Relaxed structures from a DFT study of vanadium (V, which isn't a vacancy) on Y's site in Y2O3 (Ia-3)

They can include metastable forms and reference structures, such as a clean host or a free molecule. Learned potentials proposed many of the starting structures, and made any amorphous part.

A periodic cell (O48VY31, charge -3, atomic moments summing to 3.8 μB), relaxed in r2SCAN:
80
Lattice="0 0 -10.6087 0 10.6087 0 10.6087 0 0" pbc="T T T"
Y 0.013 5.316 -10.601
Y 7.958 7.627 -10.602
Y 2.631 8.329 -10.588
Y 5.252 10.599 -10.526
O 3.943 1.514 -9.738
O 1.505 6.691 -9.565
O 9.097 9.249 -9.574
O 6.816 3.941 -9.511
O 9.565 1.523 -9.257
O 1.051 3.821 -9.229
O 6.351 6.819 -9.241
O 1.298 9.621 -9.239
O 6.7 1.046 -9.116
O 3.927 4.301 -9.134
O 9.25 6.37 -9.107
O 4.142 9.11 -9.136
Y 5.269 2.629 -8.315
Y 0.061 8.011 -8.274
Y 8.309 0.024 -7.981
Y 2.302 5.298 -7.965
Y 7.618 5.325 -7.955
V 2.664 10.031 -7.713
Y 0.052 2.604 -7.626
Y 5.279 8.002 -7.592
O 1.43 1.005 -6.818
O 9.252 4.243 -6.815
O 3.9 6.358 -6.821
O 6.708 9.593 -6.815
O 6.378 3.865 -6.715
O 0.973 6.695 -6.688
O 9.53 9.101 -6.69
O 4.433 1.679 -6.549
O 9.149 1.368 -6.36
O 6.777 6.711 -6.355
O 1.513 3.892 -6.343
O 3.954 9.209 -6.16
Y 2.604 7.649 -5.373
Y 0.085 10.553 -5.37
Y 5.325 0.068 -5.326
Y 2.713 2.269 -5.335
Y 7.951 3.003 -5.345
Y 5.277 5.305 -5.342
Y 10.595 5.27 -5.294
Y 7.948 8.302 -5.299
O 3.812 3.941 -4.261
O 9.091 6.655 -4.269
O 6.853 1.413 -4.23
O 1.492 9.206 -4.208
O 1.054 1.468 -3.942
O 9.54 3.779 -3.92
O 6.688 4.319 -3.936
O 4.248 6.816 -3.947
O 6.365 9.132 -3.92
O 3.949 1.042 -3.768
O 1.357 6.344 -3.83
O 9.239 9.549 -3.819
Y 10.583 7.934 -2.999
Y 5.386 2.72 -2.941
Y 2.316 0.005 -2.652
Y 2.992 5.327 -2.675
Y 8.236 5.217 -2.589
Y 7.596 10.596 -2.645
Y 0.012 2.651 -2.322
Y 5.286 7.981 -2.317
O 9.202 1.073 -1.534
O 1.371 4.292 -1.524
O 6.686 6.428 -1.522
O 3.905 9.559 -1.461
O 6.286 1.37 -1.382
O 4.195 3.84 -1.412
O 9.553 6.781 -1.373
O 1.013 9.114 -1.399
O 1.475 1.393 -1.069
O 3.813 6.695 -1.056
O 9.224 3.915 -0.997
O 6.789 9.218 -1.025
Y 7.869 2.363 -0.09
Y 5.366 5.251 -0.072
Y 10.581 0.031 -0.024
Y 2.666 3.002 -0.008

A periodic cell (O48VY31, charge +1, atomic moments summing to 0.9 μB), relaxed in r2SCAN:
80
Lattice="0 0 -10.6087 0 10.6087 0 10.6087 0 0" pbc="T T T"
Y 0.031 0.042 -10.591
Y 2.608 2.993 -10.595
Y 7.968 7.622 -10.603
Y 2.689 8.321 -10.586
Y 5.307 10.577 -10.587
O 6.789 3.926 -9.557
O 1.499 6.717 -9.55
O 9.182 9.246 -9.562
O 3.545 1.192 -9.288
O 9.553 1.502 -9.228
O 1.031 3.834 -9.238
O 6.339 6.808 -9.233
O 4.28 9.139 -9.243
O 6.651 1.048 -9.112
O 3.916 4.198 -9.107
O 9.239 6.376 -9.101
O 1.555 9.683 -8.974
Y 0.028 7.971 -8.286
Y 5.292 2.63 -8.249
V 2.932 0.003 -7.957
Y 8.306 0 -7.959
Y 2.31 5.305 -7.959
Y 7.615 5.304 -7.959
Y 5.292 7.978 -7.669
Y 0.027 2.639 -7.632
O 1.554 0.928 -6.943
O 9.239 4.234 -6.816
O 3.916 6.411 -6.811
O 6.651 9.56 -6.806
O 4.276 1.466 -6.678
O 6.338 3.8 -6.685
O 1.03 6.775 -6.68
O 9.553 9.107 -6.69
O 3.544 9.416 -6.631
O 9.182 1.363 -6.355
O 1.499 3.893 -6.367
O 6.79 6.682 -6.361
Y 5.307 0.032 -5.331
Y 2.688 2.289 -5.331
Y 7.968 2.986 -5.315
Y 5.305 5.322 -5.31
Y 10.603 5.286 -5.307
Y 2.608 7.616 -5.323
Y 7.947 8.292 -5.308
Y 0.03 10.566 -5.326
O 6.786 1.364 -4.291
O 3.812 3.925 -4.269
O 9.122 6.683 -4.26
O 1.514 9.222 -4.247
O 1.05 1.482 -3.979
O 9.559 3.804 -3.932
O 4.243 6.825 -3.949
O 6.338 9.121 -3.932
O 3.933 1.03 -3.825
O 6.681 4.258 -3.825
O 1.384 6.353 -3.831
O 9.249 9.573 -3.828
Y 5.301 2.654 -3
Y 0 7.958 -2.981
Y 2.317 0 -2.655
Y 7.613 0 -2.654
Y 2.995 5.304 -2.655
Y 8.294 5.305 -2.654
Y 0.001 2.652 -2.328
Y 5.301 7.955 -2.309
O 9.249 1.036 -1.482
O 1.384 4.257 -1.477
O 6.681 6.351 -1.484
O 3.933 9.579 -1.486
O 6.339 1.489 -1.378
O 4.243 3.784 -1.361
O 9.559 6.806 -1.377
O 1.051 9.127 -1.331
O 1.514 1.387 -1.062
O 9.122 3.926 -1.05
O 3.812 6.684 -1.041
O 6.786 9.245 -1.018
Y 7.947 2.316 -0.001
Y 5.305 5.288 0.001
Y 10.602 5.323 -0.002

A periodic cell (O48VY31, charge +3, atomic moments summing to 0.8 μB), relaxed in r2SCAN:
80
Lattice="0 0 -10.6087 0 10.6087 0 10.6087 0 0" pbc="T T T"
O 6.791 3.927 -9.554
O 9.209 9.235 -9.555
O 1.484 6.735 -9.545
O 4.314 9.025 -9.334
O 9.565 1.494 -9.235
O 1.031 3.847 -9.244
O 6.346 6.807 -9.235
O 6.643 1.042 -9.113
O 3.533 1.092 -9.146
O 3.915 4.169 -9.106
O 9.23 6.358 -9.103
O 1.6 9.694 -8.909
Y 10.589 7.909 -8.265
Y 5.317 2.645 -8.245
V 2.76 0.001 -7.951
Y 8.313 0.001 -7.96
Y 2.316 5.305 -7.961
Y 7.616 5.301 -7.961
Y 10.588 2.701 -7.652
Y 5.312 7.963 -7.671
O 1.594 0.916 -7.002
O 9.227 4.251 -6.815
O 3.915 6.437 -6.811
O 3.529 9.509 -6.764
O 6.642 9.565 -6.807
O 6.343 3.804 -6.68
O 1.031 6.762 -6.675
O 9.564 9.117 -6.682
O 4.304 1.574 -6.588
O 9.207 1.376 -6.361
O 1.485 3.877 -6.377
O 6.795 6.681 -6.368
Y 5.339 0.047 -5.307
Y 2.687 2.353 -5.271
Y 7.971 2.988 -5.302
Y 5.304 5.331 -5.301
Y 10.602 5.288 -5.299
Y 2.596 7.598 -5.308
Y 7.944 8.29 -5.309
Y 10.586 10.563 -5.267
O 6.796 1.366 -4.293
O 3.813 3.939 -4.256
O 9.12 6.685 -4.257
O 1.524 9.233 -4.271
O 1.05 1.487 -3.977
O 4.241 6.832 -3.953
O 9.564 3.801 -3.929
O 6.34 9.126 -3.936
O 3.941 1.036 -3.811
O 6.681 4.265 -3.825
O 1.391 6.356 -3.838
O 9.248 9.572 -3.815
Y 5.312 2.663 -2.986
Y 0.003 7.949 -2.982
Y 2.327 0 -2.655
Y 7.608 0 -2.654
Y 2.998 5.306 -2.656
Y 8.29 5.305 -2.654
Y 0.002 2.66 -2.325
Y 5.313 7.948 -2.325
O 9.249 1.035 -1.495
O 1.394 4.251 -1.476
O 6.682 6.347 -1.48
O 3.94 9.573 -1.5
O 6.341 1.484 -1.376
O 4.241 3.78 -1.357
O 9.564 6.808 -1.379
O 1.05 9.122 -1.33
O 9.122 3.925 -1.05
O 3.815 6.672 -1.054
O 1.528 1.375 -1.037
O 6.799 9.243 -1.019
Y 10.586 0.049 -0.042
Y 7.945 2.321 0
Y 2.596 3.013 -0.001
Y 5.303 5.277 -0.007
Y 10.603 5.319 -0.013
Y 7.976 7.625 -0.008
Y 2.69 8.257 -0.04
Y 5.343 10.559 -0.004

A periodic cell (O48VY31, charge +3, atomic moments summing to 0.8 μB), relaxed in r2SCAN:
80
Lattice="0 0 -10.6087 0 10.6087 0 10.6087 0 0" pbc="T T T"
Y 7.965 2.345 -10.599
Y 5.312 5.281 -10.606
O 6.798 3.942 -9.545
O 1.492 6.745 -9.545
O 9.24 9.251 -9.55
O 4.486 8.851 -9.402
O 3.593 1.013 -9.208
O 9.576 1.509 -9.228
O 1.04 3.857 -9.236
O 6.326 6.846 -9.223
O 6.657 1.047 -9.117
O 3.923 4.155 -9.095
O 9.226 6.38 -9.09
O 1.712 9.709 -8.901
Y 0.001 7.926 -8.256
Y 5.321 2.635 -8.214
Y 8.326 0.011 -7.952
Y 2.332 5.308 -7.951
V 2.799 0.091 -7.895
Y 7.628 5.297 -7.943
Y 10.591 2.717 -7.641
Y 5.373 7.927 -7.568
O 1.563 0.943 -6.986
O 3.582 9.476 -6.861
O 9.236 4.268 -6.807
O 3.932 6.418 -6.78
O 6.671 9.579 -6.783
O 6.353 3.801 -6.668
O 1.045 6.767 -6.671
O 9.582 9.13 -6.676
O 4.226 1.505 -6.646
O 9.212 1.389 -6.353
O 1.493 3.889 -6.369
O 6.82 6.681 -6.34
Y 5.35 0.088 -5.314
Y 2.705 2.357 -5.272
Y 7.986 3.003 -5.293
Y 0.001 5.298 -5.287
Y 5.326 5.318 -5.28
Y 2.604 7.59 -5.298
Y 7.972 8.305 -5.288
Y 10.601 10.583 -5.262
O 6.808 1.383 -4.289
O 1.551 9.246 -4.279
O 3.828 3.944 -4.249
O 9.139 6.7 -4.247
O 1.064 1.5 -3.973
O 9.575 3.82 -3.92
O 4.26 6.839 -3.944
O 6.348 9.146 -3.934
O 3.959 1.051 -3.807
O 6.697 4.271 -3.807
O 1.405 6.363 -3.827
O 9.266 9.585 -3.808
Y 5.323 2.674 -2.983
Y 0.011 7.956 -2.977
Y 2.344 0.02 -2.659
Y 7.635 0.018 -2.663
Y 3.008 5.308 -2.652
Y 8.304 5.32 -2.642
Y 0.013 2.678 -2.328
Y 5.326 7.962 -2.32
O 9.263 1.052 -1.486
O 1.402 4.27 -1.468
O 6.692 6.364 -1.462
O 3.949 9.581 -1.482
O 6.361 1.501 -1.375
O 9.575 6.825 -1.368
O 4.256 3.787 -1.346
O 1.057 9.133 -1.332
O 3.816 6.679 -1.051
O 1.541 1.39 -1.038
O 9.136 3.939 -1.039
O 6.821 9.267 -1.026
Y 5.38 0.004 -0.05
Y 2.664 8.252 -0.075
Y -0.001 0.07 -0.036
Y 2.601 3.026 -0.002
Y 10.602 5.332 -0.002
Y 7.991 7.645 -0.001

A periodic cell (O48VY31, charge +2), relaxed in r2SCAN:
80
Lattice="0 0 -10.6087 0 10.6087 0 10.6087 0 0" pbc="T T T"
O 6.778 3.931 -9.581
O 1.471 6.731 -9.572
O 9.183 9.238 -9.584
O 9.548 1.497 -9.264
O 1.012 3.848 -9.272
O 6.318 6.816 -9.261
O 4.219 9.118 -9.29
O 3.499 1.124 -9.193
O 6.628 1.045 -9.135
O 3.898 4.179 -9.132
O 9.216 6.365 -9.132
O 1.556 9.68 -8.957
Y 10.574 7.913 -8.299
Y 5.294 2.644 -8.247
Y 8.294 0.002 -7.985
Y 2.302 5.306 -7.988
Y 7.592 5.316 -7.982
V 2.79 10.555 -8.029
Y 10.587 2.688 -7.674
Y 5.281 7.988 -7.71
O 1.618 0.878 -7.057
O 9.229 4.25 -6.852
O 3.896 6.438 -6.839
O 6.628 9.575 -6.831
O 6.35 3.838 -6.716
O 1.015 6.764 -6.703
O 9.549 9.116 -6.71
O 3.507 9.499 -6.744
O 4.355 1.615 -6.575
O 9.194 1.374 -6.391
O 1.479 3.871 -6.408
O 6.763 6.705 -6.391
Y 5.308 0.072 -5.346
Y 2.705 2.331 -5.324
Y 7.952 2.996 -5.34
Y 5.295 5.331 -5.338
Y 10.586 5.285 -5.328
Y 2.583 7.606 -5.338
Y 7.922 8.295 -5.335
Y 10.587 10.564 -5.302
O 6.792 1.371 -4.306
O 3.795 3.942 -4.282
O 9.108 6.687 -4.29
O 1.504 9.229 -4.288
O 1.038 1.483 -4.012
O 9.547 3.804 -3.962
O 4.225 6.836 -3.98
O 6.329 9.13 -3.953
O 6.667 4.267 -3.857
O 1.377 6.355 -3.864
O 3.923 1.037 -3.818
O 9.237 9.581 -3.844
Y 5.297 2.663 -3.015
Y 10.594 7.95 -3.008
Y 2.308 0.002 -2.679
Y 7.588 0.003 -2.677
Y 2.987 5.308 -2.68
Y 8.278 5.305 -2.683
Y 10.593 2.659 -2.362
Y 5.292 7.954 -2.345
O 9.232 1.036 -1.517
O 1.376 4.253 -1.503
O 6.666 6.35 -1.512
O 3.922 9.572 -1.517
O 6.314 1.482 -1.393
O 4.226 3.781 -1.382
O 9.545 6.809 -1.408
O 1.033 9.12 -1.352
O 1.503 1.382 -1.067
O 9.109 3.923 -1.079
O 3.798 6.676 -1.07
O 6.772 9.247 -1.031
Y 10.575 0.044 -0.065
Y 7.92 2.325 -0.026
Y 2.583 3.01 -0.021
Y 5.295 5.281 -0.026
Y 10.581 5.325 -0.041
Y 7.948 7.617 -0.027
Y 2.684 8.279 -0.047
Y 5.3 10.556 -0.003

A periodic cell (O48VY31, charge +1, atomic moments summing to 0.9 μB), relaxed in r2SCAN:
80
Lattice="0 0 -10.6087 0 10.6087 0 10.6087 0 0" pbc="T T T"
Y 0.016 0.034 -10.588
Y 7.941 2.309 -10.594
Y 2.609 2.976 -10.579
Y 5.299 5.28 -10.597
Y 10.594 5.31 -10.602
Y 7.958 7.615 -10.592
Y 2.678 8.305 -10.589
Y 5.285 10.583 -10.571
O 6.784 3.92 -9.551
O 9.178 9.236 -9.551
O 1.488 6.708 -9.545
O 3.551 1.191 -9.276
O 9.555 1.493 -9.216
O 1.027 3.823 -9.228
O 6.325 6.809 -9.22
O 4.241 9.144 -9.218
O 6.647 1.036 -9.102
O 3.908 4.199 -9.097
O 9.23 6.366 -9.09
O 1.549 9.674 -8.967
Y 0.015 7.949 -8.278
Y 5.281 2.621 -8.237
V 2.907 10.56 -7.977
Y 2.301 5.297 -7.949
Y 7.607 5.297 -7.946
Y 8.299 10.603 -7.946
Y 5.278 7.975 -7.651
Y 0.029 2.628 -7.62
O 1.561 0.911 -6.944
O 9.237 4.228 -6.808
O 3.906 6.402 -6.798
O 6.64 9.558 -6.796
O 6.34 3.808 -6.677
O 1.024 6.77 -6.669
O 9.553 9.1 -6.683
O 4.32 1.515 -6.615
O 3.529 9.421 -6.626
O 1.496 3.884 -6.354
O 9.181 1.357 -6.343
O 6.78 6.684 -6.349
Y 5.298 0.03 -5.316
Y 2.691 2.282 -5.318
Y 7.959 2.98 -5.308
Y 5.3 5.314 -5.299
Y 10.597 5.277 -5.297
Y 2.607 7.61 -5.311
Y 7.942 8.29 -5.298
Y 0.032 10.561 -5.318
O 6.785 1.355 -4.275
O 3.804 3.921 -4.253
O 9.115 6.677 -4.253
O 1.509 9.213 -4.239
O 1.04 1.474 -3.966
O 9.553 3.797 -3.922
O 4.239 6.823 -3.937
O 6.336 9.111 -3.917
O 3.927 1.019 -3.799
O 6.675 4.254 -3.813
O 1.381 6.344 -3.823
O 9.247 9.572 -3.817
Y 5.296 2.646 -2.989
Y 10.602 7.949 -2.974
Y 2.99 5.295 -2.641
Y 8.289 5.297 -2.644
Y 2.308 10.601 -2.644
Y 7.604 10.599 -2.64
Y 10.603 2.645 -2.317
Y 5.296 7.952 -2.295
O 9.242 1.023 -1.467
O 1.378 4.248 -1.467
O 6.676 6.344 -1.475
O 3.922 9.57 -1.471
O 6.329 1.482 -1.361
O 9.553 6.798 -1.367
O 4.241 3.774 -1.347
O 1.038 9.115 -1.32
O 1.504 1.377 -1.048
O 9.114 3.916 -1.038
O 3.805 6.676 -1.028
O 6.775 9.241 -0.996

A periodic cell (O48VY31, charge +1, atomic moments summing to 1 μB), relaxed in r2SCAN:
80
Lattice="0 0 -10.6087 0 10.6087 0 10.6087 0 0" pbc="T T T"
Y 0.046 0.037 -10.58
Y 5.287 0.004 -10.582
Y 2.623 2.985 -10.605
Y 7.963 7.628 -10.603
Y 2.669 8.358 -10.557
O 6.785 3.931 -9.567
O 1.501 6.714 -9.554
O 9.168 9.248 -9.563
O 3.645 1.25 -9.379
O 9.562 1.503 -9.237
O 1.032 3.829 -9.248
O 6.314 6.829 -9.241
O 6.671 1.055 -9.114
O 3.916 4.219 -9.12
O 9.229 6.372 -9.107
O 4.209 9.256 -9.142
O 1.511 9.675 -9.012
Y 5.291 2.637 -8.293
Y 0.039 7.982 -8.29
Y 2.307 5.303 -7.968
Y 7.603 5.314 -7.97
Y 8.31 10.606 -7.966
V 3.009 0.067 -7.912
Y 0.001 2.666 -7.651
Y 5.269 7.987 -7.644
O 1.6 0.85 -7.016
O 4.206 1.347 -6.788
O 9.227 4.236 -6.831
O 3.917 6.381 -6.812
O 6.679 9.559 -6.798
O 6.318 3.775 -6.683
O 1.038 6.768 -6.683
O 9.563 9.104 -6.687
O 3.657 9.354 -6.529
O 9.207 1.363 -6.362
O 1.494 3.857 -6.38
O 6.781 6.678 -6.361
Y 2.693 2.276 -5.335
Y 7.965 2.978 -5.316
Y 5.3 5.313 -5.315
Y 10.607 5.287 -5.308
Y 2.627 7.623 -5.333
Y 7.949 8.282 -5.314
Y 0.007 10.542 -5.306
Y 5.305 10.587 -5.324
O 6.787 1.359 -4.293
O 3.803 3.904 -4.287
O 9.127 6.674 -4.266
O 1.506 9.217 -4.246
O 1.061 1.484 -4.009
O 3.935 1.029 -3.85
O 9.557 3.802 -3.942
O 4.245 6.812 -3.945
O 6.339 9.108 -3.935
O 6.678 4.25 -3.828
O 1.382 6.344 -3.833
O 9.247 9.567 -3.828
Y 5.303 2.65 -3.005
Y 0.007 7.946 -2.98
Y 2.994 5.307 -2.653
Y 8.292 5.303 -2.658
Y 2.32 10.602 -2.657
Y 7.611 10.606 -2.647
Y 0 2.653 -2.335
Y 5.293 7.956 -2.301
O 9.244 1.043 -1.495
O 1.381 4.259 -1.488
O 6.679 6.354 -1.491
O 3.925 9.581 -1.464
O 6.336 1.493 -1.379
O 4.246 3.792 -1.375
O 9.555 6.805 -1.381
O 1.052 9.126 -1.341
O 1.508 1.389 -1.086
O 9.126 3.928 -1.058
O 3.805 6.699 -1.035
O 6.776 9.246 -1.02
Y 7.957 2.317 -0.011
Y 5.295 5.302 -0.008
Y 10.606 5.327 -0.008

A periodic cell (O48VY31, charge -1, atomic moments summing to 2.7 μB), relaxed in r2SCAN:
80
Lattice="0 0 -10.6087 0 10.6087 0 10.6087 0 0" pbc="T T T"
Y 0.052 0.025 -10.578
Y 5.284 0.015 -10.58
Y 2.651 2.993 -10.603
Y 5.301 5.315 -10.607
Y 7.959 7.628 -10.605
Y 2.67 8.351 -10.566
O 3.801 1.4 -9.605
O 6.797 3.932 -9.579
O 1.505 6.695 -9.573
O 9.137 9.244 -9.575
O 9.568 1.508 -9.234
O 1.039 3.83 -9.239
O 6.346 6.809 -9.232
O 4.282 9.158 -9.209
O 6.699 1.049 -9.122
O 3.924 4.271 -9.118
O 9.238 6.364 -9.116
O 1.414 9.583 -9.111
Y 5.28 2.625 -8.315
Y 0.043 7.99 -8.306
Y 8.314 0.006 -7.964
V 3.024 0.067 -8.005
Y 2.307 5.311 -7.964
Y 7.611 5.311 -7.965
Y 0.047 2.625 -7.623
Y 5.271 8.002 -7.61
O 1.429 1.024 -6.824
O 9.241 4.256 -6.814
O 3.922 6.341 -6.806
O 6.701 9.572 -6.809
O 4.281 1.468 -6.718
O 6.347 3.81 -6.697
O 1.039 6.794 -6.688
O 9.571 9.115 -6.692
O 9.144 1.375 -6.352
O 1.508 3.924 -6.355
O 6.798 6.688 -6.348
O 3.822 9.203 -6.294
Y 2.672 2.269 -5.358
Y 5.277 10.601 -5.351
Y 7.963 2.992 -5.324
Y 0.006 5.299 -5.316
Y 5.305 5.306 -5.319
Y 2.657 7.621 -5.32
Y 7.959 8.309 -5.31
Y 0.051 10.596 -5.347
O 6.804 1.384 -4.272
O 3.813 3.92 -4.28
O 9.123 6.686 -4.269
O 1.496 9.223 -4.254
O 1.048 1.492 -3.947
O 9.563 3.813 -3.936
O 4.266 6.794 -3.926
O 6.356 9.115 -3.928
O 3.929 1.04 -3.824
O 6.689 4.267 -3.824
O 1.376 6.343 -3.812
O 9.241 9.573 -3.825
Y 5.306 2.648 -3.014
Y 0.006 7.968 -2.995
Y 2.312 0.006 -2.662
Y 7.616 0.005 -2.66
Y 3.003 5.306 -2.656
Y 8.303 5.31 -2.66
Y 0.004 2.652 -2.324
Y 5.302 7.969 -2.306
O 9.239 1.046 -1.495
O 1.373 4.272 -1.506
O 6.686 6.352 -1.497
O 3.927 9.581 -1.493
O 6.351 1.505 -1.388
O 4.264 3.816 -1.388
O 9.562 6.807 -1.384
O 1.048 9.129 -1.376
O 1.498 1.396 -1.073
O 9.12 3.935 -1.05
O 3.812 6.699 -1.037
O 6.797 9.237 -1.043
Y 7.96 2.311 -0.007
Y 0.004 5.32 -0.005

A periodic cell (O48VY31, charge -1, atomic moments summing to 2.7 μB), relaxed in r2SCAN:
80
Lattice="0 0 -10.6087 0 10.6087 0 10.6087 0 0" pbc="T T T"
Y 0.028 0.001 -10.586
Y 2.65 8.326 -10.572
Y 5.259 10.601 -10.583
O 3.795 1.387 -9.626
O 6.774 3.907 -9.586
O 1.483 6.67 -9.58
O 9.118 9.22 -9.578
O 9.552 1.482 -9.238
O 1.02 3.802 -9.244
O 6.325 6.787 -9.235
O 4.257 9.127 -9.214
O 6.682 1.022 -9.125
O 3.902 4.252 -9.122
O 9.217 6.34 -9.118
O 1.4 9.571 -9.11
Y 5.252 2.592 -8.318
Y 0.022 7.968 -8.31
Y 2.286 5.288 -7.97
Y 7.59 5.282 -7.968
Y 8.292 10.591 -7.967
V 2.996 10.532 -7.931
Y 0.022 2.605 -7.627
Y 5.256 7.972 -7.618
O 1.394 1.012 -6.823
O 9.216 4.235 -6.814
O 3.904 6.324 -6.812
O 6.678 9.545 -6.811
O 4.265 1.444 -6.715
O 6.324 3.788 -6.699
O 1.019 6.768 -6.694
O 9.548 9.088 -6.699
O 9.117 1.352 -6.354
O 1.485 3.9 -6.361
O 6.777 6.664 -6.354
O 3.776 9.204 -6.332
Y 2.651 2.245 -5.366
Y 0.03 10.573 -5.352
Y 5.262 10.582 -5.354
Y 7.938 2.969 -5.33
Y 5.282 5.282 -5.324
Y 10.594 5.277 -5.318
Y 2.632 7.605 -5.33
Y 7.94 8.285 -5.314
O 6.777 1.358 -4.28
O 3.79 3.898 -4.286
O 9.101 6.662 -4.273
O 1.478 9.2 -4.253
O 1.027 1.467 -3.948
O 9.543 3.788 -3.94
O 4.243 6.78 -3.935
O 6.331 9.093 -3.936
O 3.908 1.015 -3.826
O 6.666 4.242 -3.826
O 1.356 6.325 -3.82
O 9.22 9.552 -3.828
Y 5.281 2.625 -3.017
Y 10.593 7.944 -3
Y 2.983 5.286 -2.666
Y 8.282 5.288 -2.664
Y 2.29 10.593 -2.663
Y 7.594 10.59 -2.663
Y 10.594 2.629 -2.327
Y 5.285 7.946 -2.311
O 9.219 1.02 -1.496
O 1.352 4.253 -1.514
O 6.666 6.329 -1.501
O 3.906 9.556 -1.496
O 6.332 1.481 -1.395
O 4.246 3.801 -1.396
O 9.543 6.783 -1.387
O 1.027 9.103 -1.378
O 1.474 1.373 -1.072
O 9.099 3.908 -1.055
O 3.791 6.677 -1.044
O 6.78 9.213 -1.048
Y 7.936 2.285 -0.009
Y 2.636 2.969 -0.003
Y 5.28 5.29 -0.003
Y 10.591 5.293 -0.009
Y 7.94 7.603 0

A periodic cell (O48VY31, charge -2, atomic moments summing to 2 μB), relaxed in r2SCAN:
80
Lattice="0 0 -10.6087 0 10.6087 0 10.6087 0 0" pbc="T T T"
Y 5.26 5.297 -10.6
Y 7.937 7.637 -10.584
Y 2.674 8.352 -10.569
Y 5.297 10.575 -10.578
Y 0.116 0.126 -10.515
Y 2.53 2.933 -10.493
O 3.862 1.368 -9.65
O 6.766 3.927 -9.577
O 1.482 6.739 -9.575
O 9.15 9.262 -9.568
O 4.33 9.05 -9.296
O 9.47 1.535 -9.238
O 0.936 3.97 -9.225
O 6.34 6.781 -9.223
O 6.678 1.038 -9.12
O 3.878 4.254 -9.106
O 9.217 6.39 -9.106
O 1.438 9.62 -9.044
Y 5.26 2.613 -8.323
Y 0.027 8.009 -8.303
V 2.669 0.455 -8.226
Y 8.298 0.006 -7.971
Y 2.268 5.325 -7.96
Y 7.599 5.303 -7.966
Y 0.092 2.573 -7.697
Y 5.239 8 -7.598
O 1.384 0.939 -6.777
O 4.174 1.467 -6.773
O 9.216 4.266 -6.812
O 3.902 6.302 -6.798
O 6.699 9.57 -6.82
O 6.33 3.781 -6.694
O 1.017 6.795 -6.679
O 9.552 9.105 -6.682
O 9.127 1.366 -6.358
O 1.486 3.905 -6.358
O 6.776 6.672 -6.341
O 3.976 9.049 -6.095
Y 2.649 2.264 -5.353
Y 5.259 10.602 -5.378
Y 7.965 2.987 -5.335
Y 5.282 5.28 -5.316
Y 10.587 5.288 -5.329
Y 2.654 7.583 -5.281
Y 7.937 8.3 -5.311
Y 0.002 10.585 -5.318
O 6.801 1.383 -4.273
O 3.791 3.897 -4.272
O 9.105 6.685 -4.266
O 1.469 9.201 -4.247
O 1.018 1.491 -3.963
O 9.543 3.819 -3.938
O 4.258 6.732 -3.896
O 6.357 9.117 -3.926
O 3.917 1.038 -3.845
O 6.67 4.255 -3.819
O 1.349 6.317 -3.778
O 9.223 9.561 -3.812
Y 5.283 2.635 -3
Y 10.602 7.971 -2.978
Y 7.611 0.008 -2.658
Y 8.272 5.318 -2.663
Y 2.303 10.6 -2.679
Y 2.988 5.264 -2.622
Y 10.593 2.662 -2.332
Y 5.291 7.953 -2.322
O 9.234 1.077 -1.494
O 1.34 4.268 -1.474
O 6.66 6.346 -1.488
O 3.928 9.569 -1.525
O 6.341 1.481 -1.395
O 4.254 3.797 -1.374
O 9.515 6.836 -1.387
O 1.043 9.148 -1.352
O 1.502 1.409 -1.168
O 9.087 3.958 -1.057
O 6.804 9.222 -1.061
O 3.784 6.688 -1.036
Y 7.926 2.319 -0.022
Y 10.584 5.363 -0.018

A periodic cell (O48VY31, charge -3, atomic moments summing to 2.6 μB), relaxed in r2SCAN:
80
Lattice="0 0 -10.6087 0 10.6087 0 10.6087 0 0" pbc="T T T"
Y 7.938 2.314 -10.602
Y 5.266 5.304 -10.574
Y 10.601 5.38 -10.595
Y 5.33 10.558 -10.551
Y 0.164 0.156 -10.451
Y 7.954 7.642 -10.548
Y 2.696 8.36 -10.529
Y 2.514 2.919 -10.427
O 3.976 1.416 -9.749
O 6.774 3.918 -9.556
O 1.507 6.743 -9.544
O 9.158 9.266 -9.526
O 4.455 8.918 -9.345
O 9.459 1.541 -9.2
O 0.91 4.012 -9.181
O 6.389 6.749 -9.187
O 6.696 1.027 -9.083
O 3.889 4.29 -9.094
O 9.238 6.396 -9.074
O 1.456 9.597 -9.023
Y 5.253 2.61 -8.322
Y 0.055 8.025 -8.27
V 2.632 0.631 -8.244
Y 8.312 0.007 -7.933
Y 2.275 5.313 -7.927
Y 7.621 5.285 -7.941
Y 0.151 2.536 -7.687
Y 5.266 7.971 -7.567
O 4.187 1.45 -6.767
O 9.226 4.275 -6.765
O 3.912 6.29 -6.765
O 6.713 9.558 -6.795
O 6.338 3.774 -6.67
O 1.347 0.909 -6.65
O 1.032 6.798 -6.644
O 9.556 9.095 -6.638
O 9.118 1.366 -6.32
O 1.487 3.915 -6.303
O 6.799 6.655 -6.308
O 3.998 9.038 -6.08
Y 5.269 10.598 -5.363
Y 2.644 2.244 -5.346
Y 7.977 2.991 -5.31
Y 5.288 5.268 -5.293
Y 10.596 5.286 -5.297
Y 2.666 7.587 -5.255
Y 7.944 8.292 -5.277
Y 10.6 10.593 -5.262
O 6.807 1.382 -4.253
O 3.803 3.89 -4.251
O 9.114 6.684 -4.227
O 1.482 9.2 -4.211
O 1.021 1.496 -3.911
O 9.552 3.819 -3.901
O 4.274 6.731 -3.872
O 6.362 9.118 -3.903
O 3.929 1.033 -3.831
O 6.68 4.254 -3.787
O 1.362 6.322 -3.75
O 9.224 9.534 -3.76
Y 5.288 2.631 -2.97
Y 0.013 7.971 -2.935
Y 2.317 -0.001 -2.645
Y 7.626 0.009 -2.631
Y 3.001 5.259 -2.596
Y 8.282 5.317 -2.629
Y 0.001 2.667 -2.291
Y 5.302 7.956 -2.292
O 9.249 1.083 -1.467
O 6.673 6.351 -1.46
O 3.947 9.575 -1.508
O 6.37 1.476 -1.38
O 4.284 3.816 -1.364
O 1.352 4.279 -1.44
O 9.523 6.843 -1.356
O 1.063 9.16 -1.326
O 1.519 1.419 -1.155
O 6.841 9.215 -1.055
O 9.096 3.966 -1.023
O 3.791 6.688 -1.026
